Relaxed structures: BaMo3Te3

Films of BaMo3Te3 with (0001) faces were cut to different thicknesses. Each has the bulk's composition, and bare surfaces. The in-plane lattice was held at the bulk's, and all atoms relaxed.

BaMo3Te3 (P63/m), relaxed in r2SCAN+D3(BJ):
{"group": "P6_3/m", "cell": {"a": 9.542, "c": 4.581}, "sites": [["Ba", "2c", "1/3", "2/3", 0.25], ["Mo", "6h", 0.0326, 0.1734, 0.25], ["Te", "6h", 0.0673, 0.3748, 0.75]]}

The (0001) surface of BaMo3Te3 (P63/m), 4.6 Å film, relaxed in r2SCAN:
14
Lattice="9.6574 0 0 -4.8287 8.3635 0 0 0 15.2794" pbc="T T F"
Te 3.176 0.001 6.272
Te 8.068 2.75 6.272
Te 3.242 5.612 6.272
Mo 8.236 -0.001 6.547
Mo 0.71 1.231 6.547
Mo -4.117 7.133 6.547
Ba 4.829 2.788 7.642
Ba 0 5.576 7.638
Mo 1.422 0.001 8.733
Mo -0.711 1.231 8.733
Mo 4.118 7.132 8.733
Te 1.587 2.751 9.008
Te -3.24 5.614 9.008
Te 1.653 8.362 9.008

The (0001) surface of BaMo3Te3 (P63/m), 4.6 Å film, relaxed in PBEsol:
14
Lattice="9.4263 0 0 -4.7131 8.1634 0 0 0 15.2794" pbc="T T F"
Te -1.567 2.716 6.307
Te 3.145 5.448 6.307
Te -1.578 8.162 6.307
Mo 7.999 0 6.553
Mo 0.714 1.236 6.553
Mo -4 6.927 6.553
Ba 4.713 2.721 7.638
Ba 0 5.442 7.641
Mo 1.428 0 8.727
Mo -0.713 1.236 8.727
Mo 3.999 6.927 8.727
Te 6.291 0.001 8.972
Te 1.569 2.715 8.972
Te 6.28 5.448 8.972

The (0001) surface of BaMo3Te3 (P63/m), 6.8 Å film, relaxed in r2SCAN:
21
Lattice="9.6574 0 0 -4.8287 8.3635 0 0 0 17.5588" pbc="T T F"
Te -1.194 2.984 6.342
Te 2.842 5.838 6.342
Te -1.648 7.906 6.342
Mo 8.269 0.191 6.554
Mo 0.86 1.106 6.554
Ba 4.829 2.788 6.565
Mo 5.357 7.066 6.554
Te 6.382 0.51 8.779
Mo -0.614 1.465 8.779
Te 2.08 2.582 8.779
Te 6.025 5.272 8.779
Ba 0 5.576 8.779
Mo 3.867 7.1 8.779
Mo -3.253 8.163 8.779
Mo 8.269 0.191 11.005
Mo 0.86 1.106 11.005
Ba 4.829 2.788 10.993
Mo 5.357 7.066 11.005
Te -1.194 2.984 11.216
Te 2.842 5.838 11.216
Te -1.648 7.906 11.216

The (0001) surface of BaMo3Te3 (P63/m), 6.8 Å film, relaxed in PBEsol:
21
Lattice="9.4263 0 0 -4.7131 8.1634 0 0 0 17.5588" pbc="T T F"
Te -1.154 2.972 6.379
Te 2.716 5.678 6.379
Te -1.562 7.676 6.379
Mo 8.042 0.208 6.562
Mo 0.872 1.095 6.562
Ba 4.713 2.721 6.557
Mo 5.225 6.861 6.562
Te 6.206 0.521 8.779
Mo -0.591 1.474 8.779
Te 2.061 2.528 8.779
Te 5.872 5.114 8.779
Ba 0 5.442 8.779
Mo 3.732 6.915 8.779
Mo -3.141 7.938 8.779
Mo 8.042 0.208 10.997
Mo 0.872 1.095 10.997
Ba 4.713 2.721 11.002
Mo 5.225 6.861 10.997
Te -1.154 2.972 11.179
Te 2.716 5.678 11.179
Te -1.562 7.676 11.179

The (0001) surface of BaMo3Te3 (P63/m), 9.1 Å film, relaxed in r2SCAN:
28
Lattice="9.6574 0 0 -4.8287 8.3635 0 0 0 19.8381" pbc="T T F"
Te -1.229 2.965 6.294
Te 2.875 5.817 6.294
Te -1.646 7.945 6.294
Mo 8.259 0.186 6.55
Mo 0.861 1.118 6.55
Mo 5.367 7.059 6.55
Ba 4.829 2.788 6.672
Ba 0 5.576 8.395
Mo -0.586 1.44 8.714
Mo 3.875 7.136 8.714
Mo -3.289 8.152 8.714
Te 6.39 0.493 8.82
Te 2.061 2.583 8.82
Te 6.035 5.288 8.82
Te -1.207 3.076 11.018
Te 2.768 5.781 11.018
Te -1.562 7.871 11.018
Mo 8.117 0.212 11.124
Mo 0.954 1.228 11.124
Mo 5.415 6.924 11.124
Ba 4.829 2.788 11.443
Ba 0 5.576 13.166
Mo -0.538 1.304 13.288
Mo 3.968 7.246 13.288
Mo -3.43 8.177 13.288
Te 6.475 0.418 13.544
Te 1.953 2.547 13.544
Te 6.058 5.398 13.544

The (0001) surface of BaMo3Te3 (P63/m), 9.1 Å film, relaxed in PBEsol:
28
Lattice="9.4263 0 0 -4.7131 8.1634 0 0 0 19.8381" pbc="T T F"
Te -1.194 2.946 6.342
Te 2.759 5.656 6.342
Te -1.565 7.725 6.342
Mo 8.028 0.196 6.565
Mo 0.869 1.113 6.565
Mo 5.242 6.854 6.565
Ba 4.713 2.721 6.652
Ba 0 5.442 8.476
Mo -0.578 1.448 8.724
Mo 3.748 6.939 8.724
Mo -3.17 7.94 8.724
Te 6.212 0.499 8.822
Te 2.039 2.534 8.822
Te 5.888 5.13 8.822
Te -1.175 3.033 11.016
Te 2.674 5.629 11.016
Te -1.499 7.664 11.016
Mo 7.884 0.224 11.114
Mo 0.965 1.224 11.114
Mo 5.291 6.716 11.114
Ba 4.713 2.721 11.362
Ba 0 5.442 13.186
Mo -0.529 1.309 13.273
Mo 3.844 7.051 13.273
Mo -3.315 7.967 13.273
Te 6.278 0.439 13.496
Te 1.954 2.507 13.496
Te 5.907 5.217 13.496

The (0001) surface of BaMo3Te3 (P63/m), 11.4 Å film, relaxed in r2SCAN:
35
Lattice="9.6574 0 0 -4.8287 8.3635 0 0 0 22.1175" pbc="T T F"
Te -1.204 2.982 6.299
Te 2.849 5.83 6.299
Te -1.644 7.916 6.299
Mo 8.267 0.197 6.546
Mo 0.865 1.106 6.546
Mo 5.354 7.061 6.546
Ba 4.829 2.788 6.585
Ba 0 5.576 8.477
Mo -0.575 1.461 8.73
Mo 3.851 7.135 8.73
Mo -3.276 8.131 8.73
Te 6.385 0.517 8.788
Te 2.083 2.575 8.788
Te 6.017 5.272 8.788
Mo 8.176 0.241 11.059
Mo 0.949 1.163 11.059
Ba 4.829 2.788 11.059
Te -1.158 3.108 11.059
Te 2.716 5.806 11.059
Mo 5.361 6.96 11.059
Te -1.558 7.813 11.059
Te 6.385 0.517 13.33
Te 2.083 2.575 13.33
Te 6.017 5.272 13.33
Mo -0.575 1.461 13.388
Mo 3.851 7.135 13.388
Mo -3.276 8.131 13.388
Ba 0 5.576 13.64
Ba 4.829 2.788 15.533
Mo 8.267 0.197 15.572
Mo 0.865 1.106 15.572
Mo 5.354 7.061 15.572
Te -1.204 2.982 15.819
Te 2.849 5.83 15.819
Te -1.644 7.916 15.819

The (0001) surface of BaMo3Te3 (P63/m), 11.4 Å film, relaxed in PBEsol:
35
Lattice="9.4263 0 0 -4.7131 8.1634 0 0 0 22.1175" pbc="T T F"
Te -1.174 2.962 6.353
Te 2.735 5.665 6.353
Te -1.561 7.699 6.353
Mo 8.037 0.206 6.569
Mo 0.873 1.1 6.569
Ba 4.713 2.721 6.592
Mo 5.23 6.857 6.569
Ba 0 5.442 8.536
Mo -0.566 1.466 8.747
Mo 3.726 6.94 8.747
Mo -3.161 7.92 8.747
Te 6.21 0.517 8.802
Te 2.056 2.527 8.802
Te 5.874 5.12 8.802
Mo 7.942 0.251 11.059
Mo 0.959 1.16 11.059
Ba 4.713 2.721 11.059
Te -1.133 3.073 11.059
Te 2.618 5.645 11.059
Mo 5.238 6.752 11.059
Te -1.485 7.608 11.059
Te 6.21 0.517 13.316
Te 2.056 2.527 13.316
Te 5.874 5.12 13.316
Mo -0.566 1.466 13.371
Mo 3.726 6.94 13.371
Mo -3.161 7.92 13.371
Ba 0 5.442 13.582
Mo 8.037 0.206 15.549
Mo 0.873 1.1 15.549
Ba 4.713 2.721 15.525
Mo 5.23 6.857 15.549
Te -1.174 2.962 15.764
Te 2.735 5.665 15.764
Te -1.561 7.699 15.764

The (0001) surface of BaMo3Te3 (P63/m), 11.4 Å film, relaxed in r2SCAN+D3(BJ):
35
Lattice="9.542 0 0 -4.771 8.2636 0 0 0 22.1175" pbc="T T F"
Te -1.184 2.982 6.3
Te 2.781 5.747 6.3
Te -1.597 7.799 6.3
Mo 8.153 0.203 6.55
Mo 0.87 1.102 6.55
Mo 5.29 6.959 6.55
Ba 4.771 2.755 6.561
Ba 0 5.509 8.515
Mo -0.568 1.463 8.733
Mo 3.788 7.04 8.733
Mo -3.22 8.024 8.733
Te 6.287 0.524 8.793
Te 2.082 2.557 8.793
Te 5.944 5.182 8.793
Mo 8.061 0.248 11.059
Mo 0.955 1.159 11.059
Ba 4.771 2.755 11.059
Te -1.142 3.101 11.059
Te 2.656 5.724 11.059
Mo 5.297 6.857 11.059
Te -1.514 7.702 11.059
Te 6.287 0.524 13.324
Te 2.082 2.557 13.324
Te 5.944 5.182 13.324
Mo -0.568 1.463 13.384
Mo 3.788 7.04 13.384
Mo -3.22 8.024 13.384
Ba 0 5.509 13.603
Mo 8.153 0.203 15.568
Mo 0.87 1.102 15.568
Ba 4.771 2.755 15.557
Mo 5.29 6.959 15.568
Te -1.184 2.982 15.817
Te 2.781 5.747 15.817
Te -1.597 7.799 15.817
